Cubic CaIn2Se4 from first principles

This crystal was modelled from MgIn2Se4 (Fd-3m) by replacing Mg by Ca.

How was it computed?
Structure relaxed by r2SCAN in our DFT code. Relaxed separately: the hybrid HSE06 (VASP).

Computing times, on virtual CPUs of a shared AMD EPYC server
Method | k-points | One run
r2SCAN (our DFT code) | 5×5×5 | 71 s on 1 CPU
r2SCAN (VASP) | 5×5×5 | not given
r2SCAN+D3(BJ)-ATM (our DFT code) | 5×5×5 | 46 s on 1 CPU
TASK (VASP) | 5×5×5 | not given
DD-RSH-CAM (VASP) | 3×3×3 | not given
HSE06 (VASP) | 2×2×2 | not given
One run is the wall time to compute the 14-atom cell from scratch, at fixed geometry with those k-points, plus any analysis of its bands, orbitals and charges, which differs between methods. One run of DD-RSH-CAM (VASP) leaves out the run for its permittivity. Semilocal runs correct the energies, forces and stresses of HSE06 (VASP) for a coarse k-mesh, and a single run's time leaves them out.

For the thermal conductivity, force constants were fitted to randomly displaced supercells, with k-meshes of their own, for the phonons' Boltzmann equation with three-phonon, four-phonon and isotope scattering. The crystal is perfect, ordered and at its 0 K volume, and conduction and scattering by electrons are left out. With r2SCAN or PBEsol, half of about 90 measured crystals came within a fifth and nine in ten within a factor of 2, not counting the softest and most anharmonic, for which no value is given. Heat that tunnels between modes is added, by Wigner's formula. A learned potential lacks long-range dipole forces, and is typically 10 to 25% from DFT. The HSE06 k-mesh is coarse, which can put its gap about 0.05 eV off.

Where are the atoms?
The crystal is cubic (Fd-3m). Its primitive cell in POSCAR format:
CaIn2Se4
1.0
0 5.8464 5.8464
5.8464 0 5.8464
5.8464 5.8464 0
Ca Se In
2 8 4
Direct
0.75 0.75 0.75
0.5 0.5 0.5
0.8878 0.8878 0.8878
0.3622 0.3622 0.3622
0.9135 0.3622 0.3622
0.3365 0.8878 0.8878
0.8878 0.8878 0.3365
0.3622 0.3622 0.9135
0.3622 0.9135 0.3622
0.8878 0.3365 0.8878
0.125 0.125 0.125
0.625 0.125 0.125
0.125 0.125 0.625
0.125 0.625 0.125

What is known of its stability?
At 0 K, r2SCAN finds no imaginary vibration at the zone centre.

What does the calculation predict?
Property | r2SCAN | HSE06
Band gap (eV) | 1.46 | 1.80
Formation energy (eV/atom) | −1.064 | −0.999
Volume per atom (Å³) | 28.55 | 28.50
Mean lattice thermal conductivity at 300 K (W/(m K)) | 1.71 | n/a

In r2SCAN the gap is direct; the valence edge is mainly Se p; the conduction edge is mainly In s and Se s. Local-orbital LDA in the program GPAW disagrees on the band gap, giving 0.73 eV. WC in the program GPAW disagrees on the band gap, giving 0.85 eV.